Computed properties of Au4InGa (C2)

Au4InGa was built from Au4InSn (C2; itself made from Au5Sn by substitution) by replacing Sn by Ga.

Method
Structure relaxed by PBEsol in the program GPAW.

Computing times, on virtual CPUs of a shared server
Method | k-points | One run
PBEsol (GPAW) | 9×9×7 | 2.7 min on 6 CPUs
r2SCAN+rVV10 (VASP) | 9×9×7 | not given
One run is the wall time to compute the 6-atom cell from scratch, at fixed geometry with those k-points, plus any analysis of its bands, orbitals and charges, which differs between methods.

The density of states is a broadened average over interpolated bands, and can be 20% or more from the value at the Fermi level itself.

Properties
Formation energy (eV/atom): PBEsol gives −0.163
Volume per atom (Å³): PBEsol gives 18.19
Density of states at E_F (states/eV per atom): PBEsol gives 0.29

It has no band gap in PBEsol. Local-orbital PBEsol in the program SIESTA has no result, as it relaxes the parent to another structure. The machine-learned potential MACE-MPA-0 has no result, as it relaxes the parent to another structure.

Structure
The crystal is monoclinic (C2). Its primitive cell in POSCAR format:
Au4InGa
1.0
4.0404 -2.496 -0.4768
4.0404 2.496 -0.4768
-3.3063 0 5.8025
In Ga Au
1 1 4
Direct
0.2341 0.7659 0.5
0.9824 0.0176 0
0.6314 0.7749 0.0688
0.5934 0.1664 0.5978
0.8336 0.4066 0.4022
0.2251 0.3686 0.9312